Computed properties of HfZrZn (I4mm)

The starting structure is that of Hf2Cu (I4/mmm), with Cu replaced by Zn and half of the Hf replaced by Zr in one ordered arrangement.

PBEsol: plane-wave DFT (VASP), gave the structure
MACE-MPA-0: machine-learned potential, relaxed for itself

Computing times, on virtual CPUs of a shared server
Method | k-points | One run
PBEsol (VASP) | 12×12×12 | 81 s on 1 CPU
MACE-MPA-0 | n/a | under 1 s on 1 CPU
One run is the wall time to compute the 3-atom cell from scratch, at fixed geometry with those k-points, plus any analysis of its bands, orbitals and charges, which differs between methods.

The density of states is a broadened average over interpolated bands, and can be 20% or more from the value at the Fermi level itself. The Fermi velocity is from interpolated bands, which at times puts it 10 to 20% too low.

The crystal is tetragonal (I4mm). Its primitive cell in extended XYZ format, in Å:
3
Lattice="-3.2228 0 0 0 3.2228 0 1.6114 -1.6114 -5.5941" pbc="T T T"
Zn -1.611 1.611 -5.57
Zr -1.611 1.611 -1.772
Hf 0 0 -3.846

Property | PBEsol | MACE-MPA-0
Formation energy (eV/atom) | −0.176 | −0.188
Volume per atom (Å³) | 19.37 | 19.99
Bulk modulus (GPa) | 113 | 112
Density of states at E_F (states/eV per atom) | 0.93 | n/a
Shear modulus (GPa) | 47 | 41
Debye temperature from elasticity (K) | 274 | 259
Highest phonon at Γ (cm⁻¹) | 190 | 170
Mean Fermi velocity (10⁵ m/s) | 3.4 | n/a

It has no band gap in PBEsol, and the states at the Fermi level are mainly Zr d and Hf d.

At 0 K, PBEsol finds no imaginary vibration at the zone centre.